Monoclinic Cu2HgGeSeTe3 from first principles

Cu2HgGeSeTe3 was modelled from Cu2HgGeSTe3 (Cm) by replacing S by Se.

How was it computed?
We optimised the atoms and lattice with plane-wave PBEsol in VASP, keeping the symmetry. For comparison we relaxed it with the machine-learned potential MACE-MPA-0.

Computing times, on virtual CPUs of a shared AMD EPYC server
Method | k-points | One run
PBEsol (VASP) | 7×7×6 | 3.5 min on 4 CPUs
r2SCAN (VASP) | 7×7×6 | 6.4 min on 8 CPUs
HSE06 (VASP) | 6×6×6 | 31 min on 16 CPUs
MACE-MPA-0 | n/a | under 1 s on 1 CPU
One run is the wall time to compute the 8-atom cell from scratch, at fixed geometry with those k-points, plus any analysis of its bands, orbitals and charges, which differs between methods. HSE06 (VASP) takes its exact exchange from every second k-point along each axis.

The density of states is a broadened average over interpolated bands, and can be 20% or more from the value at the Fermi level itself.

Where are the atoms?
The crystal is monoclinic (Cm). Its primitive cell in JSON:
{"lattice_angstrom": [[4.2743, -4.2768, -0.0187], [4.2743, 4.2768, -0.0187], [-4.1916, 0.0, 5.854]], "species": ["Se", "Cu", "Cu", "Ge", "Te", "Te", "Te", "Hg"], "fractional": [[0.0972, 0.0972, 0.2082], [0.7593, 0.2321, 0.9909], [0.2321, 0.7593, 0.9909], [0.003, 0.003, 0.4704], [0.6212, 0.6212, 0.1944], [0.8959, 0.3686, 0.7585], [0.3686, 0.8959, 0.7585], [0.4896, 0.4896, 0.4737]]}

What does the calculation predict?
Formation energy (eV/atom): PBEsol gives −0.116, MACE-MPA-0 gives −0.173
Volume per atom (Å³): PBEsol gives 26.67, MACE-MPA-0 gives 28.43
Bulk modulus (GPa): MACE-MPA-0 gives 43
Density of states at E_F (states/eV per atom): PBEsol gives 0.08

It has no band gap in PBEsol, and the states at the Fermi level are mainly Cu d and Te p.

What is known of its stability?
At 0 K, MACE-MPA-0 finds no imaginary vibration in a supercell of 64 atoms.